LuNiP (F-43m)

This crystal was derived from LuNiSb (F-43m) by replacing Sb by P.

We optimised the atoms and lattice with plane-wave PBEsol in GPAW, keeping the symmetry. We then ran the hybrid PBE0 (VASP) on the result. For comparison we relaxed it with PBE+U (VASP; U = 6.4 eV on Ni d) and the machine-learned potential PET-OMat-S+D3(BJ).

Computing times, on virtual CPUs of a shared server
Method | k-points | One run
PBEsol (GPAW) | 8×8×8 | 23 s on 2 CPUs
PBE+U (VASP) | 8×8×8 | not given
r2SCAN (VASP) | 8×8×8 | not given
PBE0 (VASP) | 4×4×4 | not given
PET-OMat-S+D3(BJ) | n/a | under 1 s on 1 CPU
One run is the wall time to compute the 3-atom cell from scratch, at fixed geometry with those k-points, plus any analysis of its bands, orbitals and charges, which differs between methods.

The properties listed below are for a state with no moment on Ni. The formation energy's elemental references include orthorhombic P. In PBEsol, the conduction edge lies off the points of symmetry and was only roughly located, which at times puts the electron mass 10% or more off.

Property | PBEsol | PBE0 | PBE+U | PET-OMat-S+D3(BJ)
Band gap (eV) | 0.53 | 1.59 | 0.18 | n/a
Formation energy (eV/atom) | −0.992 | n/a | n/a | −1.038
Volume per atom (Å³) | 16.18 | n/a | 16.44 | 16.05
Bulk modulus (GPa) | 132 | n/a | 118 | 139
Harmonic-mean electron mass (m_e) | 0.617 | n/a | n/a | n/a
Harmonic-mean hole mass (m_e) | 0.23 | n/a | n/a | n/a
Shear modulus (GPa) | 56 | n/a | 47 | 74
Debye temperature from elasticity (K) | 327 | n/a | 300 | 375
Highest TO phonon at Γ (cm⁻¹) | 252 | n/a | 230 | 264

In PBEsol the gap is indirect; the conduction edge is mainly Ni d.

At 0 K, PBEsol finds no imaginary vibration at the zone centre.

The crystal is cubic (F-43m). Its primitive cell in JSON:
{"lattice_angstrom": [[0.0, 2.8955, 2.8955], [2.8955, 0.0, 2.8955], [2.8955, 2.8955, 0.0]], "species": ["Ni", "P", "Lu"], "fractional": [[0.75, 0.75, 0.75], [0.0, 0.0, 0.0], [0.5, 0.5, 0.5]]}